Relaxed structures: Cs5ClBr4

Shear strain was applied to Cs5ClBr4 between [100] and [001]. The strain is the decrease of the right angle between them, in hundredths of a radian. Indices refer to the conventional cell of the ordered crystal (I4/m). On the cubic axes of the simpler crystal in which Cl and Br aren't told apart, [001] is of the type <100> and [100] is of the type <310>. Only the atoms relaxed in the strained cells.

Cs5ClBr4 (I4/m), +1.5% shear strain between [100] and [001], relaxed in PBEsol (Quantum ESPRESSO):
{"group": "P-1", "cell": {"a": 7.139, "b": 8.697, "c": 8.697, "alpha": 80.77, "beta": 66.38, "gamma": 66.38}, "sites": [["Br", "2i", 0.0974, 0.6025, 0.2027], ["Br", "2i", 0.3001, 0.7973, 0.6025], ["Cl", "1d", 0.5, 0, 0], ["Cs", "1a", 0, 0, 0], ["Cs", "2i", 0.2072, 0.1957, 0.3897], ["Cs", "2i", 0.4029, 0.3897, 0.8043]]}

Cs5ClBr4 (I4/m), +3% shear strain between [100] and [001], relaxed in PBEsol (Quantum ESPRESSO):
{"group": "P-1", "cell": {"a": 7.139, "b": 8.663, "c": 8.663, "alpha": 81.15, "beta": 66.89, "gamma": 66.89}, "sites": [["Br", "2i", 0.0975, 0.6025, 0.2027], ["Br", "2i", 0.3001, 0.7973, 0.6025], ["Cl", "1d", 0.5, 0, 0], ["Cs", "1a", 0, 0, 0], ["Cs", "2i", 0.2072, 0.1957, 0.3897], ["Cs", "2i", 0.4028, 0.3897, 0.8043]]}

Cs5ClBr4 (I4/m), +4.5% shear strain between [100] and [001], relaxed in PBEsol (Quantum ESPRESSO):
{"group": "P-1", "cell": {"a": 7.14, "b": 8.629, "c": 8.629, "alpha": 81.54, "beta": 67.4, "gamma": 67.4}, "sites": [["Br", "2i", 0.0976, 0.6025, 0.2027], ["Br", "2i", 0.3001, 0.7973, 0.6025], ["Cl", "1d", 0.5, 0, 0], ["Cs", "1a", 0, 0, 0], ["Cs", "2i", 0.2071, 0.1957, 0.3897], ["Cs", "2i", 0.4028, 0.3897, 0.8043]]}
